Mg2CdSc6Zn3 (Cmmm)

Mg2CdSc6Zn3 was modelled from MgSc2Zn (P4/mmm) by replacing 33.3% of the Mg by Cd in an ordered pattern.

The geometry is from r2SCAN (our DFT code, 500 eV cutoff) under symmetry constraints. Single-point runs followed with the hybrid HISS+SOC (our DFT code). Values from the hybrid HSE06 (our DFT code) and PBEsol (our DFT code) follow a separate relaxation.

Computing times, on virtual CPUs of a shared Intel Xeon server
Method | k-points | One run
r2SCAN (our DFT code) | 7×4×7 | 4.5 min on 2 CPUs
PBEsol (our DFT code) | 7×4×7 | 3 min on 1 CPU
MGGAC (VASP) | 7×4×7 | not given
r2SCAN+SOC (our DFT code) | 7×4×7 | 6.7 min on 6 CPUs
HISS+SOC (our DFT code) | 7×4×7 | 16 min on 16 CPUs
HSE06 (our DFT code) | 7×4×7 | 2.9 min on 8 CPUs
One run is the wall time to compute the 12-atom cell from scratch, at fixed geometry with those k-points, plus any analysis of its bands, orbitals and charges, which differs between methods.

HSE06 tends to make a metal's bands too wide and its moments too large, so a GGA is often nearer to measurement. HISS+SOC tends to make a metal's bands too wide and its moments too large, so a GGA is often nearer to measurement. HISS is a doubly range-separated hybrid on PBE, with exact exchange only at middle range. The density of states is a broadened average over interpolated bands, and can be 20% or more from the value at the Fermi level itself.

The crystal is orthorhombic (Cmmm). Its primitive cell in fractional coordinates:
a, b, c = 4.785, 7.184, 7.563 Å; α, β, γ = 90°, 108.44°, 90°
Cd 0.5 0 0
Mg 0.8325 0 0.6649
Mg 0.1675 0 0.3351
Sc 0 0.7241 0
Sc 0.3342 0.7245 0.6683
Sc 0.6658 0.7245 0.3317
Sc 0 0.2759 0
Sc 0.3342 0.2755 0.6683
Sc 0.6658 0.2755 0.3317
Zn 0.5 0.5 0
Zn 0.8321 0.5 0.6643
Zn 0.1679 0.5 0.3357

Property | Method and value
Formation energy (eV/atom) | r2SCAN gives −0.285, HSE06 gives −0.273, PBEsol gives −0.257
Volume per atom (Å³) | r2SCAN gives 20.55, HSE06 gives 20.80, PBEsol gives 19.98
Bulk modulus (GPa) | PBEsol gives 67
Density of states within 0.4 eV of E_F (states/eV per atom) | r2SCAN gives 0.81, HSE06 gives 0.62, PBEsol gives 0.92, HISS+SOC gives 0.55
Shear modulus (GPa) | PBEsol gives 35
Debye temperature from elasticity (K) | PBEsol gives 349

It has no band gap in r2SCAN, and the states at the Fermi level are mainly Sc d. It has none in HISS+SOC or HSE06 either.

At 0 K, r2SCAN finds no imaginary vibration at the zone centre.